Relaxed structures: ErAl2

Biaxial strain was applied to ErAl2 in the (001) plane. Positive strain is tensile. The atoms and the rest of the lattice relaxed, so that the only stress is the imposed one.

ErAl2 (Fd-3m), +0.8% biaxial strain in the (001) plane, spin-polarized, relaxed in PBEsol (VASP):
{"group": "I4_1/amd", "origin": 2, "cell": {"a": 5.54, "c": 7.774}, "sites": [["Al", "8c", 0, 0, 0], ["Er", "4b", 0, 0.25, 0.375]]}

ErAl2 (Fd-3m), +1.6% biaxial strain in the (001) plane, spin-polarized, relaxed in PBEsol (VASP):
{"group": "I4_1/amd", "origin": 2, "cell": {"a": 5.584, "c": 7.748}, "sites": [["Al", "8c", 0, 0, 0], ["Er", "4b", 0, 0.25, 0.375]]}

ErAl2 (Fd-3m), +2.4% biaxial strain in the (001) plane, spin-polarized, relaxed in PBEsol (VASP):
{"group": "I4_1/amd", "origin": 2, "cell": {"a": 5.628, "c": 7.722}, "sites": [["Al", "8c", 0, 0, 0], ["Er", "4b", 0, 0.25, 0.375]]}

ErAl2 (Fd-3m), +2.4% biaxial strain in the (001) plane, other dimensions held, spin-polarized, relaxed in PBEsol (VASP):
{"group": "I4_1/amd", "origin": 2, "cell": {"a": 5.628, "c": 7.773}, "sites": [["Al", "8c", 0, 0, 0], ["Er", "4b", 0, 0.25, 0.375]]}
